Relaxed structures: Ag6GaAlF12

In Ag6GaAlF12, every Ag atom was replaced by Na, Cu or Au. Each began in the structure of Ag6GaAlF12, and the atoms and the lattice relaxed within its symmetry.

Na6GaAlF12 (R-3m), held on the lattice of Ag6GaAlF12, relaxed in PBEsol (VASP):
{"group": "R-3m", "cell": {"a": 6.237, "c": 24.474}, "sites": [["Al", "3a", 0, 0, 0], ["F", "18h", 0.0435, 0.5218, 0.1224], ["F", "18h", 0.0558, 0.5279, 0.6243], ["Ga", "3b", 0, 0, 0.5], ["Na", "6c", 0, 0, 0.1182], ["Na", "6c", 0, 0, 0.2519], ["Na", "6c", 0, 0, 0.3818]]}
